Relaxed structures: Y2RhNi3Ga4

In Y2RhNi3Ga4, one Ni atom in 9 (4-fold site) was replaced by Fe or Co. All runs used one cell of 30 atoms, in which the atoms and the lattice relaxed.

Y2RhNi3Ga4 (C222), relaxed in HSE06:
{"group": "C222", "cell": {"a": 5.806, "b": 5.809, "c": 9.73}, "sites": [["Ga", "2c", 0, 0.5, 0.5], ["Ga", "2d", 0, 0, 0.5], ["Ga", "4k", 0.25, 0.25, 0.8667], ["Ni", "2a", 0, 0, 0], ["Ni", "4k", 0.25, 0.25, 0.6274], ["Rh", "2b", 0, 0.5, 0], ["Y", "4k", 0.25, 0.25, 0.2504]]}

Y2RhNi3Ga4 (C222), relaxed in HSE12s:
{"group": "C222", "cell": {"a": 5.819, "b": 5.822, "c": 9.657}, "sites": [["Ga", "2c", 0, 0.5, 0.5], ["Ga", "2d", 0, 0, 0.5], ["Ga", "4k", 0.25, 0.25, 0.867], ["Ni", "2a", 0, 0, 0], ["Ni", "4k", 0.25, 0.25, 0.6261], ["Rh", "2b", 0, 0.5, 0], ["Y", "4k", 0.25, 0.25, 0.2491]]}

Fe substituting for Ni (4-fold site) in Y2RhNi3Ga4 (C222), 1 in 9, spin-polarized, relaxed in r2SCAN:
{"group": "C222", "cell": {"a": 5.66, "b": 17.046, "c": 10.205}, "sites": [["Fe", "2a", 0, 0, 0], ["Ga", "2c", 0, 0.5, 0.5], ["Ga", "2d", 0, 0, 0.5], ["Ga", "4h", 0, 0.1705, 0.5], ["Ga", "4h", 0, 0.3294, 0.5], ["Ga", "4k", 0.25, 0.25, 0.8749], ["Ga", "8l", 0.2372, 0.4168, 0.1455], ["Ni", "4g", 0, 0.3369, 0], ["Ni", "4k", 0.25, 0.25, 0.641], ["Ni", "8l", 0.2483, 0.4142, 0.3741], ["Rh", "2b", 0, 0.5, 0], ["Rh", "4g", 0, 0.1586, 0], ["Y", "4k", 0.25, 0.25, 0.2494], ["Y", "8l", 0.2441, 0.0851, 0.7388]]}

Fe substituting for Ni (4-fold site) in Y2RhNi3Ga4 (C222), 1 in 9, spin-polarized, relaxed in PBEsol:
{"group": "C222", "cell": {"a": 5.625, "b": 16.966, "c": 10.106}, "sites": [["Fe", "2a", 0, 0, 0], ["Ga", "2c", 0, 0.5, 0.5], ["Ga", "2d", 0, 0, 0.5], ["Ga", "4h", 0, 0.1703, 0.5], ["Ga", "4h", 0, 0.3294, 0.5], ["Ga", "4k", 0.25, 0.25, 0.8744], ["Ga", "8l", 0.2431, 0.4184, 0.1447], ["Ni", "4g", 0, 0.3376, 0], ["Ni", "4k", 0.25, 0.25, 0.6412], ["Ni", "8l", 0.2487, 0.4143, 0.3737], ["Rh", "2b", 0, 0.5, 0], ["Rh", "4g", 0, 0.1594, 0], ["Y", "4k", 0.25, 0.25, 0.2457], ["Y", "8l", 0.246, 0.0848, 0.7414]]}

Co substituting for Ni (4-fold site) in Y2RhNi3Ga4 (C222), 1 in 9, relaxed in r2SCAN:
{"group": "C222", "cell": {"a": 5.805, "b": 17.413, "c": 9.695}, "sites": [["Co", "2a", 0, 0, 0], ["Ga", "2c", 0, 0.5, 0.5], ["Ga", "2d", 0, 0, 0.5], ["Ga", "4h", 0, 0.1658, 0.5], ["Ga", "4h", 0, 0.334, 0.5], ["Ga", "4k", 0.25, 0.25, 0.8639], ["Ga", "8l", 0.2466, 0.0829, 0.1317], ["Ni", "4g", 0, 0.333, 0], ["Ni", "4k", 0.25, 0.25, 0.625], ["Ni", "8l", 0.2493, 0.4169, 0.372], ["Rh", "2b", 0, 0.5, 0], ["Rh", "4g", 0, 0.1684, 0], ["Y", "4k", 0.25, 0.25, 0.25], ["Y", "8l", 0.25, 0.0823, 0.7522]]}

Co substituting for Ni (4-fold site) in Y2RhNi3Ga4 (C222), 1 in 9, relaxed in PBEsol:
{"group": "C222", "cell": {"a": 5.746, "b": 17.252, "c": 9.714}, "sites": [["Co", "2a", 0, 0, 0], ["Ga", "2c", 0, 0.5, 0.5], ["Ga", "2d", 0, 0, 0.5], ["Ga", "4h", 0, 0.1657, 0.5], ["Ga", "4h", 0, 0.334, 0.5], ["Ga", "4k", 0.25, 0.25, 0.8625], ["Ga", "8l", 0.2468, 0.083, 0.1329], ["Ni", "4g", 0, 0.3329, 0], ["Ni", "4k", 0.25, 0.25, 0.6256], ["Ni", "8l", 0.2494, 0.417, 0.371], ["Rh", "2b", 0, 0.5, 0], ["Rh", "4g", 0, 0.1684, 0], ["Y", "4k", 0.25, 0.25, 0.2503], ["Y", "8l", 0.25, 0.4176, 0.7519]]}

Co substituting for Ni (4-fold site) in Y2RhNi3Ga4 (C222), 1 in 9, relaxed in HSE06:
{"group": "C222", "cell": {"a": 5.855, "b": 17.576, "c": 9.567}, "sites": [["Co", "2a", 0, 0, 0], ["Ga", "2c", 0, 0.5, 0.5], ["Ga", "2d", 0, 0, 0.5], ["Ga", "4h", 0, 0.1647, 0.5], ["Ga", "4h", 0, 0.335, 0.5], ["Ga", "4k", 0.25, 0.25, 0.8623], ["Ga", "8l", 0.2456, 0.0833, 0.1289], ["Ni", "4g", 0, 0.3323, 0], ["Ni", "4k", 0.25, 0.25, 0.6203], ["Ni", "8l", 0.2491, 0.4173, 0.3725], ["Rh", "2b", 0, 0.5, 0], ["Rh", "4g", 0, 0.1696, 0], ["Y", "4k", 0.25, 0.25, 0.2494], ["Y", "8l", 0.2494, 0.0815, 0.7555]]}

Co substituting for Ni (4-fold site) in Y2RhNi3Ga4 (C222), 1 in 9, relaxed in HSE12s:
{"group": "C222", "cell": {"a": 5.874, "b": 17.65, "c": 9.476}, "sites": [["Co", "2a", 0, 0, 0], ["Ga", "2c", 0, 0.5, 0.5], ["Ga", "2d", 0, 0, 0.5], ["Ga", "4h", 0, 0.1646, 0.5], ["Ga", "4h", 0, 0.3351, 0.5], ["Ga", "4k", 0.25, 0.25, 0.8623], ["Ga", "8l", 0.2465, 0.0836, 0.1288], ["Ni", "4g", 0, 0.3323, 0], ["Ni", "4k", 0.25, 0.25, 0.6182], ["Ni", "8l", 0.2492, 0.4174, 0.3741], ["Rh", "2b", 0, 0.5, 0], ["Rh", "4g", 0, 0.1697, 0], ["Y", "4k", 0.25, 0.25, 0.2487], ["Y", "8l", 0.2492, 0.0815, 0.7566]]}
